Trigonal TaTi4CN4 from first principles

This crystal was derived from TaMo4CN4 (P3m1; itself made from MoN by substitution) by replacing Mo by Ti.

We optimised the atoms and lattice with plane-wave r2SCAN in our DFT code, keeping the symmetry. We then ran the hybrid HSE06 (our DFT code) and PBEsol+SOC (VASP) on the result. For comparison we relaxed it with PBEsol (our DFT code).

Computing times, on virtual CPUs of a shared AMD EPYC server
Method | k-points | One run
r2SCAN (our DFT code) | 12×12×2 | 98 s on 1 CPU
PBEsol (our DFT code) | 12×12×2 | 78 s on 1 CPU
PBEsol+SOC (VASP) | 12×12×2 | not given
rSCAN (VASP) | 12×12×2 | not given
mBEEF (VASP) | 12×12×2 | not given
HSE06 (our DFT code) | 11×11×2 | 87 s on 6 CPUs
One run is the wall time to compute the 10-atom cell from scratch, at fixed geometry with those k-points, plus any analysis of its bands, orbitals and charges, which differs between methods.

r2SCAN tends to overstate a metal's moments. The formation energy's elemental references include diamond-cubic C. HSE06 tends to make a metal's bands too wide and its moments too large, so a GGA is often nearer to measurement. The density of states is a broadened average over interpolated bands, and can be 20% or more from the value at the Fermi level itself. The spins were started parallel, and another order may lie lower. A review of the runs doubts the spin moment per atom and density of states from PBEsol (our DFT code), PBEsol+SOC (VASP) and mBEEF (VASP), as the run may have ended in a false, metastable or unconverged electronic or spin state.

The crystal is trigonal (P3m1). Its primitive cell in extended XYZ format, in Å:
10
Lattice="2.9283 0 0 -1.4642 2.536 0 0 0 13.7017" pbc="T T T"
C 1.464 0.845 9.558
N 1.464 0.845 1.404
N 1.464 0.845 4.129
N 1.464 0.845 6.823
N 1.464 0.845 12.329
Ti 0 0 2.807
Ti 0 0 5.514
Ti 0 0 8.205
Ti 0 0 10.886
Ta 0 0 0.004

Method | Formation energy (eV/atom) | Spin moment per atom (μB) | Volume per atom (Å³) | Density of states at E_F (states/eV per atom)
r2SCAN | −1.297 | 0.19 | 10.18 | 0.33
HSE06 | n/a | 0.19 | n/a | 0.23
PBEsol | −1.255 | 0.05 | 9.96 | 0.75
PBEsol+SOC | n/a | 0.16 | n/a | 0.69

It has no band gap in r2SCAN, and the states at the Fermi level are mainly Ti d. It has none in HSE06 either. PBEsol in the program GPAW has no result, as it didn't converge within the allowed steps. Local-orbital PBEsol in the program CP2K has no result, as it didn't converge within the allowed steps.

At 0 K, the machine-learned potential SevenNet-0 finds no imaginary vibration in a supercell of 40 atoms.